Computed properties of ZnTe5 (Pmna)

This crystal was built from CdSe5 (Pmn21; itself made from CdSO4 by substitution) by replacing Se by Te, then replacing Cd by Zn.

Structure relaxed by PBEsol in a DFT program. Relaxed separately: the machine-learned potential PET-OMAD-S.

Computing times, on virtual CPUs of a shared Intel Xeon (Granite Rapids) server
Method | k-points | One run
PBEsol | 4×5×4 | 2.5 min on 1 CPU
PET-OMAD-S | n/a | under 1 s on 1 CPU
One run is the wall time to compute the 12-atom cell from scratch, at fixed geometry with those k-points, plus any analysis of its bands, orbitals and charges, which differs between methods.

A machine-learned potential finds that this structure, once disturbed, distorts and gains at least 101 meV per atom. The density of states is a broadened average over interpolated bands, and can be 20% or more from the value at the Fermi level itself. In a related crystal, the density of states within 0.4 eV of E_F still moved on a denser k-mesh.

{"space_group": "Pmna (No. 53)", "abc_angstrom": [7.718, 6.26, 6.853], "angles": [90, 90, 90], "sites": [["Te", "4g", 0.25, 0.6636, 0.25], ["Te", "4h", 0, 0.2208, 0.4173], ["Te", "2a", 0, 0, 0], ["Zn", "2d", 0, 0.5, 0]]}

At 0 K, PET-OMAD-S finds it unstable, with imaginary vibration at the zone centre (down to 35i cm⁻¹). In PBEsol it is unstable against its elements.

Method | Formation energy (eV/atom) | Volume per atom (Å³) | Density of states within 0.4 eV of E_F (states/eV per atom)
PBEsol | 0.116 | 27.60 | 0.52
PET-OMAD-S | 0.103 | 27.61 | n/a

It has no band gap in PBEsol, and the states at the Fermi level are mainly Te p.